Relaxed structures: Pb3CdS2Se2

In Pb3CdS2Se2, every Pb atom was replaced by Zn, Sn or Hg. Each began in the structure of Pb3CdS2Se2, and the atoms and the lattice relaxed within its symmetry.

Pb3CdS2Se2 (R-3m), relaxed in r2SCAN (VASP):
{"group": "R-3m", "cell": {"a": 4.2, "c": 41.281}, "sites": [["Cd", "3a", 0, 0, 0], ["Pb", "3b", 0, 0, 0.5], ["Pb", "6c", 0, 0, 0.2566], ["S", "6c", 0, 0, 0.3678], ["Se", "6c", 0, 0, 0.1217]]}

Pb3CdS2Se2 (R-3m), relaxed in PBEsol (VASP):
{"group": "R-3m", "cell": {"a": 4.156, "c": 40.715}, "sites": [["Cd", "3a", 0, 0, 0], ["Pb", "3b", 0, 0, 0.5], ["Pb", "6c", 0, 0, 0.2568], ["S", "6c", 0, 0, 0.3676], ["Se", "6c", 0, 0, 0.1216]]}

Zn3CdS2Se2 (R-3m), unstable to distortion according to a learned potential, relaxed in PBEsol (VASP):
{"group": "R-3m", "cell": {"a": 3.691, "c": 36.674}, "sites": [["Cd", "3a", 0, 0, 0], ["S", "6c", 0, 0, 0.3784], ["Se", "6c", 0, 0, 0.1248], ["Zn", "3b", 0, 0, 0.5], ["Zn", "6c", 0, 0, 0.2514]]}

Sn3CdS2Se2 (R-3m), relaxed in r2SCAN (VASP):
{"group": "R-3m", "cell": {"a": 4.133, "c": 40.287}, "sites": [["Cd", "3a", 0, 0, 0], ["S", "6c", 0, 0, 0.3696], ["Se", "6c", 0, 0, 0.1221], ["Sn", "3b", 0, 0, 0.5], ["Sn", "6c", 0, 0, 0.2557]]}

Sn3CdS2Se2 (R-3m), relaxed in PBEsol (VASP):
{"group": "R-3m", "cell": {"a": 4.092, "c": 39.761}, "sites": [["Cd", "3a", 0, 0, 0], ["S", "6c", 0, 0, 0.3694], ["Se", "6c", 0, 0, 0.1219], ["Sn", "3b", 0, 0, 0.5], ["Sn", "6c", 0, 0, 0.256]]}

Hg3CdS2Se2 (R-3m), unstable to distortion according to a learned potential, relaxed in PBEsol (VASP):
{"group": "R-3m", "cell": {"a": 3.922, "c": 38.763}, "sites": [["Cd", "3a", 0, 0, 0], ["Hg", "3b", 0, 0, 0.5], ["Hg", "6c", 0, 0, 0.2537], ["S", "6c", 0, 0, 0.3722], ["Se", "6c", 0, 0, 0.1233]]}

Hg3CdS2Se2 (R-3m), held on the lattice of Pb3CdS2Se2, relaxed in r2SCAN (VASP):
{"group": "R-3m", "cell": {"a": 4.2, "c": 41.278}, "sites": [["Cd", "3a", 0, 0, 0], ["Hg", "3b", 0, 0, 0.5], ["Hg", "6c", 0, 0, 0.2534], ["S", "6c", 0, 0, 0.3717], ["Se", "6c", 0, 0, 0.123]]}

Hg3CdS2Se2 (R-3m), held on the lattice of Pb3CdS2Se2, relaxed in PBEsol (VASP):
{"group": "R-3m", "cell": {"a": 4.156, "c": 40.713}, "sites": [["Cd", "3a", 0, 0, 0], ["Hg", "3b", 0, 0, 0.5], ["Hg", "6c", 0, 0, 0.2534], ["S", "6c", 0, 0, 0.372], ["Se", "6c", 0, 0, 0.1232]]}
